Relaxed structures: SnSi2Ge3

One point defect at a time was put into SnSi2Ge3: Ge-on-Si antisite (site 2 of 2); Ge vacancy (next to 4 Si). The perfect cell has 24 atoms. Its lattice was held, and the atoms relaxed.

A neutral Ge-on-Si antisite (site 2 of 2) in SnSi2Ge3 (P3m1), 24-atom cell, relaxed in PBE (GPAW):
{"group": "P3m1", "cell": {"a": 8.209, "c": 10.096}, "sites": [["Ge", "1a", 0, 0, 0.0786], ["Ge", "1a", 0, 0, 0.3253], ["Ge", "1b", "1/3", "2/3", 0.7708], ["Ge", "1c", "2/3", "1/3", 0.3997], ["Ge", "3d", 0.1692, 0.3384, 0.4015], ["Ge", "3d", 0.334, 0.167, 0.7677], ["Ge", "3d", 0.5, 0.0001, 0.0835], ["Si", "1b", "1/3", "2/3", 0.0094], ["Si", "3d", 0.0001, 0.5001, 0.3251], ["Si", "3d", 0.334, 0.167, 0.0069], ["Sn", "1c", "2/3", "1/3", 0.664], ["Sn", "3d", 0.1673, 0.3346, 0.6661]]}
